Relaxed structures: NaIn

In NaIn, every In atom was replaced by Ge, Ag or Tl. Each began in the structure of NaIn, and the atoms and the lattice relaxed within its symmetry.

NaIn (Fd-3m), relaxed in PBE (VASP):
{"group": "Fd-3m", "origin": 2, "cell": {"a": 7.466}, "sites": [["In", "8a", 0.125, 0.125, 0.125], ["Na", "8b", 0.125, 0.125, 0.625]]}

NaIn (Fd-3m), relaxed in LDA (CP2K):
{"group": "Fd-3m", "origin": 2, "cell": {"a": 7.143}, "sites": [["In", "8a", 0.125, 0.125, 0.125], ["Na", "8b", 0.125, 0.125, 0.625]]}

NaGe (Fd-3m), unstable to distortion according to a learned potential, relaxed in PBE (VASP):
{"group": "Fd-3m", "origin": 2, "cell": {"a": 7.071}, "sites": [["Ge", "8a", 0.125, 0.125, 0.125], ["Na", "8b", 0.125, 0.125, 0.625]]}

NaGe (Fd-3m), unstable to distortion according to a learned potential, relaxed in LDA (CP2K):
{"group": "Fd-3m", "origin": 2, "cell": {"a": 6.87}, "sites": [["Ge", "8a", 0.125, 0.125, 0.125], ["Na", "8b", 0.125, 0.125, 0.625]]}

NaAg (Fd-3m), relaxed in PBE (VASP):
{"group": "Fd-3m", "origin": 2, "cell": {"a": 7.042}, "sites": [["Ag", "8a", 0.125, 0.125, 0.125], ["Na", "8b", 0.125, 0.125, 0.625]]}

NaAg (Fd-3m), relaxed in LDA (CP2K):
{"group": "Fd-3m", "origin": 2, "cell": {"a": 6.726}, "sites": [["Ag", "8a", 0.125, 0.125, 0.125], ["Na", "8b", 0.125, 0.125, 0.625]]}

NaTl (Fd-3m), relaxed in PBE (VASP):
{"group": "Fd-3m", "origin": 2, "cell": {"a": 7.675}, "sites": [["Na", "8b", 0.125, 0.125, 0.625], ["Tl", "8a", 0.125, 0.125, 0.125]]}

NaTl (Fd-3m), relaxed in LDA (CP2K):
{"group": "Fd-3m", "origin": 2, "cell": {"a": 7.318}, "sites": [["Na", "8b", 0.125, 0.125, 0.625], ["Tl", "8a", 0.125, 0.125, 0.125]]}

NaAg (Fd-3m), held on the lattice of NaIn, relaxed in PBE (VASP):
{"group": "Fd-3m", "origin": 2, "cell": {"a": 7.466}, "sites": [["Ag", "8a", 0.125, 0.125, 0.125], ["Na", "8b", 0.125, 0.125, 0.625]]}

NaAg (Fd-3m), held on the lattice of NaIn, relaxed in LDA (CP2K):
{"group": "Fd-3m", "origin": 2, "cell": {"a": 7.143}, "sites": [["Ag", "8a", 0.125, 0.125, 0.125], ["Na", "8b", 0.125, 0.125, 0.625]]}
